Crystal record: Y2Cu2GeSn (P3m1)

The starting structure is a calculated one from the Open Quantum Materials Database.

The geometry is from r2SCAN (our DFT code, 500 eV cutoff) under symmetry constraints. Values from PBEsol (our DFT code) and the machine-learned potential MACE-MPA-0 follow a separate relaxation.

Computing times, on virtual CPUs of a shared Intel Xeon server
Method | k-points | One run
r2SCAN (our DFT code) | 10×10×5 | 1.9 min on 2 CPUs
r2SCAN (VASP) | 10×10×5 | not given
PBEsol (our DFT code) | 10×10×5 | 2 min on 1 CPU
r2SCAN+SOC (our DFT code) | 10×10×5 | 7.3 min on 1 CPU
HISS (our DFT code) | 10×10×5 | 4.7 min on 8 CPUs
HSE06 (our DFT code) | 10×10×5 | 5.6 min on 8 CPUs
MACE-MPA-0 | n/a | under 1 s on 1 CPU
One run is the wall time to compute the 6-atom cell from scratch, at fixed geometry with those k-points, plus any analysis of its bands, orbitals and charges, which differs between methods.

The density of states is a broadened average over interpolated bands, and can be 20% or more from the value at the Fermi level itself.

{"space_group": "P3m1 (No. 156)", "abc_angstrom": [4.384, 4.384, 7.27], "angles": [90, 90, 120], "sites": [["Cu", "1b", 0.3333, 0.6667, 0.8034], ["Cu", "1c", 0.6667, 0.3333, 0.325], ["Ge", "1c", 0.6667, 0.3333, 0.7305], ["Y", "1a", 0, 0, 0.9985], ["Y", "1a", 0, 0, 0.5161], ["Sn", "1b", 0.3333, 0.6667, 0.2365]]}

Property | r2SCAN | PBEsol | MACE-MPA-0
Formation energy (eV/atom) | −0.703 | −0.683 | −0.641
Volume per atom (Å³) | 20.16 | 19.52 | 20.53
Bulk modulus (GPa) | n/a | 93 | 83
Density of states at E_F (states/eV per atom) | 0.14 | 0.17 | n/a
Shear modulus (GPa) | n/a | 60 | 52
Debye temperature from elasticity (K) | n/a | 358 | 337
Highest phonon at Γ (cm⁻¹) | n/a | 215 | 198

It has no band gap in r2SCAN. It has none in HISS or HSE06 either.

At 0 K, PBEsol finds no imaginary vibration at the zone centre.